Relaxed structures: W3MoS2Se6

One point defect at a time was put into W3MoS2Se6: W vacancy (site 1 of 3); Mo-on-W antisite (site 2 of 3). The perfect cell has 24 atoms. Its lattice was held, and the atoms relaxed.

W3MoS2Se6 (Pm), relaxed in PBE+D3(BJ) (VASP):
{"group": "Pm", "cell": {"a": 5.622, "b": 3.247, "c": 12.643, "beta": 90.03}, "sites": [["Mo", "1a", 0.663, 0, 0.7522], ["S", "1a", 0.3323, 0, 0.8732], ["S", "1b", 0.1679, 0.5, 0.3735], ["Se", "1a", 0.331, 0, 0.6168], ["Se", "1a", 0.6665, 0, 0.1189], ["Se", "1a", 0.6682, 0, 0.3864], ["Se", "1b", 0.1691, 0.5, 0.116], ["Se", "1b", 0.8317, 0.5, 0.886], ["Se", "1b", 0.833, 0.5, 0.6195], ["W", "1a", 0.3311, 0, 0.2526], ["W", "1b", 0.1681, 0.5, 0.7529], ["W", "1b", 0.8381, 0.5, 0.2522]]}

A neutral W vacancy (site 1 of 3) in W3MoS2Se6 (Pm), 24-atom cell, relaxed in PBE+D3(BJ) (VASP):
23
Lattice="-5.622 3.2472 -0.0014 5.622 3.2472 0.0014 -0.0034 -3.2472 -12.6431" pbc="T T T"
Se -0.979 -1.624 -11.19
Se -0.984 1.624 -11.195
Se -3.775 -0.005 -11.146
Se 1.847 0.005 -11.145
W 0.888 -1.624 -9.469
W -1.891 0 -9.461
W 3.731 0 -9.46
W 0.873 1.624 -9.46
S -0.982 1.624 -7.928
S 4.659 1.624 -7.943
Se 1.831 0.003 -7.763
Se 1.831 3.244 -7.763
Se 3.661 2.924 -4.937
Se -1.961 3.571 -4.939
Se -4.591 1.624 -4.739
Se 0.554 1.624 -4.551
Mo 1.911 3.143 -3.114
Mo -3.711 3.352 -3.115
W -0.88 4.871 -3.016
S -1.701 3.158 -1.761
S 3.921 3.336 -1.759
Se 1.096 4.871 -1.441
Se 1.178 1.624 -1.297

A neutral Mo-on-W antisite (site 2 of 3) in W3MoS2Se6 (Pm), 24-atom cell, relaxed in PBE+D3(BJ) (VASP):
24
Lattice="-5.622 3.2472 -0.0014 5.622 3.2472 0.0014 -0.0034 -3.2472 -12.6431" pbc="T T T"
Se -0.951 -1.624 -11.173
Se -0.954 1.624 -11.171
Se -3.751 0.002 -11.138
Se 1.871 -0.002 -11.137
Mo 0.908 -1.624 -9.456
W 0.914 1.624 -9.454
W -1.867 -0.005 -9.449
W 3.755 0.005 -9.448
S -0.946 1.624 -7.924
S 4.675 1.624 -7.922
Se 1.862 -0.003 -7.76
Se 1.862 3.25 -7.76
Se -1.862 0 -4.846
Se -4.684 1.624 -4.813
Se 0.938 1.624 -4.812
Se -1.862 3.247 -4.846
W -0.945 1.624 -3.126
Mo -3.728 3.247 -3.135
Mo 1.894 3.247 -3.133
W -0.945 4.871 -3.125
S -1.868 3.247 -1.604
S 3.754 3.247 -1.603
Se 0.946 1.624 -1.442
Se 0.947 4.871 -1.441
